Relaxed structures: Fe3Sn

The amount of Zn in Fe3Sn was varied, by putting it in place of one Sn atom in cells of 24 and 16 atoms. In each cell the atoms and the lattice relaxed.

Fe3Sn (P63/mmc), spin-polarized, relaxed in PBE (Quantum ESPRESSO):
{"group": "P6_3/mmc", "cell": {"a": 5.497, "c": 4.313}, "sites": [["Fe", "6h", 0.1503, 0.3007, 0.25], ["Sn", "2d", "1/3", "2/3", 0.75]]}

Zn substituting for Sn in Fe3Sn (P63/mmc), 16.7% Zn, spin-polarized, relaxed in PBE (Quantum ESPRESSO):
{"group": "R32", "cell": {"a": 9.388, "c": 12.947}, "sites": [["Fe", "9d", 0, 0.1856, 0], ["Fe", "9e", 0, 0.4797, 0.5], ["Fe", "18f", 0.0015, 0.178, 0.3362], ["Fe", "18f", 0.0067, 0.4909, 0.1663], ["Sn", "6c", 0, 0, 0.166], ["Sn", "9d", 0, 0.6677, 0], ["Zn", "3b", 0, 0, 0.5]]}

Zn substituting for Sn in Fe3Sn (P63/mmc), 25% Zn, spin-polarized, relaxed in PBE (Quantum ESPRESSO):
{"group": "P-6m2", "cell": {"a": 5.394, "c": 8.608}, "sites": [["Fe", "3j", 0.1525, 0.3049, 0], ["Fe", "3k", 0.1511, 0.3022, 0.5], ["Fe", "6n", 0.3096, 0.1548, 0.2442], ["Sn", "1f", "2/3", "1/3", 0.5], ["Sn", "2h", "1/3", "2/3", 0.2493], ["Zn", "1e", "2/3", "1/3", 0]]}
